Relaxed structures: HfSn2GeO8

One point defect at a time was put into HfSn2GeO8: O vacancy (site 2 of 4); Hf-on-Sn antisite (site 1 of 2). The perfect cell has 36 atoms. Its lattice was held, and the atoms relaxed.

A neutral O vacancy (site 2 of 4) in HfSn2GeO8 (Imm2), 36-atom cell, relaxed in r2SCAN (VASP):
35
Lattice="-6.6334 0 0 0 -6.6615 0 3.3167 3.3308 9.3869" pbc="T T T"
O -1.28 -3.331 0.011
O -1.911 0 0.1
O 0.154 -5.426 1.429
O 0.154 -1.235 1.429
O -3.334 -4.598 1.646
Sn 0.036 -3.331 1.568
O -3.334 -2.064 1.646
Hf -3.288 0 1.558
O -5.277 -3.331 3.135
Ge -3.322 -3.331 3.097
O -1.361 -3.331 3.108
O -4.587 0 3.13
O -1.974 0 3.075
Sn 0.049 0 3.139
O -3.355 -4.585 4.571
O -3.355 -2.077 4.571
Sn -3.29 0 4.684
Hf 0.002 -3.331 4.754
O 0.017 -1.254 4.794
O 0.017 1.254 4.794
O -1.415 -3.331 6.19
O -1.947 0 6.236
Ge 0.028 0 6.242
Sn -3.422 -3.331 6.259
O 1.99 0 6.251
O 1.213 -3.331 6.372
O 0.014 -1.237 7.682
O 0.014 1.237 7.682
Hf -3.287 0 7.814
Sn -0.333 -3.331 7.96
O -3.273 -2.083 7.966
O -3.273 2.083 7.966
Ge 3.171 -3.331 9.372
O -1.982 0 9.377
Sn 0.027 0 9.351

A neutral O vacancy (site 2 of 4) in HfSn2GeO8 (Imm2), 36-atom cell, relaxed in PBE (VASP):
35
Lattice="-6.7189 0 0 0 -6.7447 0 3.3595 3.3723 9.4831" pbc="T T T"
O -1.294 -3.372 0.004
O -1.941 0 0.116
O 0.166 -5.498 1.444
O 0.166 -1.247 1.444
Sn 0.033 -3.372 1.584
Hf -3.306 0 1.593
O -3.377 -4.659 1.657
O -3.377 -2.085 1.657
Ge -3.366 -3.372 3.125
O -1.371 -3.372 3.146
O -1.998 0 3.108
O -5.356 -3.372 3.171
O -4.636 0 3.158
Sn 0.06 0 3.173
O -3.403 -4.64 4.618
O -3.403 -2.105 4.618
Sn -3.338 0 4.741
Hf 0.004 -3.372 4.802
O 0.019 -1.271 4.841
O 0.019 1.271 4.841
O -1.435 -3.372 6.233
Sn -3.468 -3.372 6.322
O -1.984 0 6.307
Ge 0.028 0 6.304
O 2.024 0 6.329
O 1.226 -3.372 6.424
O 0.01 -1.25 7.76
O 0.01 1.25 7.76
Hf -3.326 0 7.899
Sn -0.352 -3.372 8.035
O -3.311 -2.109 8.049
O -3.311 2.109 8.049
Sn 0.027 0 9.444
Ge 3.193 -3.372 9.468
O -2.012 0 9.47

A neutral Hf-on-Sn antisite (site 1 of 2) in HfSn2GeO8 (Imm2), 36-atom cell, relaxed in r2SCAN (VASP):
36
Lattice="-6.6334 0 0 0 -6.6615 0 3.3167 3.3308 9.3869" pbc="T T T"
O -5.325 -3.331 -0.001
Sn -3.317 -3.331 0.005
O -1.308 -3.331 -0.001
O 0 -5.408 1.445
O 0 -1.253 1.445
Hf 0 -3.331 1.563
Hf -3.317 0 1.555
O -3.317 -4.587 1.684
O -3.317 -2.075 1.684
O -5.272 -3.331 3.13
Ge -3.317 -3.331 3.128
O -1.362 -3.331 3.13
O -4.63 0 3.124
O -2.004 0 3.124
Sn 0 0 3.131
O -3.317 -4.584 4.595
O -3.317 -2.077 4.595
Hf 0 -3.331 4.688
Sn -3.317 0 4.688
O 0 -1.259 4.805
O 0 1.259 4.805
Ge 0 0 6.238
Sn -3.317 -3.331 6.276
O -1.313 -3.331 6.26
O 1.313 -3.331 6.26
O -1.954 0 6.252
O 1.954 0 6.252
O 0 -1.251 7.717
O 0 1.251 7.717
Sn 0 -3.331 7.817
Hf -3.317 0 7.819
O -3.317 -2.071 7.945
O -3.317 2.071 7.945
Ge -3.317 -3.331 9.378
O -1.361 -3.331 9.383
O 1.361 -3.331 9.383

A neutral Hf-on-Sn antisite (site 1 of 2) in HfSn2GeO8 (Imm2), 36-atom cell, relaxed in PBE (VASP):
36
Lattice="-6.7189 0 0 0 -6.7447 0 3.3595 3.3723 9.4831" pbc="T T T"
O -5.401 -3.372 0.001
Sn -3.359 -3.372 0.006
O -1.318 -3.372 0.001
O -4.728 0 0.004
O -1.991 0 0.004
O 0 -5.472 1.462
O 0 -1.272 1.462
Hf 0 -3.372 1.578
Hf -3.359 0 1.571
O -3.359 -4.646 1.7
O -3.359 -2.098 1.7
O -5.355 -3.372 3.16
Ge -3.359 -3.372 3.157
O -1.364 -3.372 3.16
O -4.685 0 3.15
O -2.034 0 3.15
Sn 0 0 3.162
O -3.359 -4.638 4.643
O -3.359 -2.107 4.643
Hf 0 -3.372 4.732
Sn -3.359 0 4.737
O 0 -1.277 4.851
O 0 1.277 4.851
Sn -3.359 -3.372 6.343
O -1.325 -3.372 6.317
O 1.325 -3.372 6.317
O -1.989 0 6.324
Ge 0 0 6.297
O 1.989 0 6.324
O 0 -1.264 7.798
O 0 1.264 7.798
Sn 0 -3.372 7.895
Hf -3.359 0 7.904
O -3.359 -2.095 8.027
O -3.359 2.095 8.027
Ge -3.359 -3.372 9.474
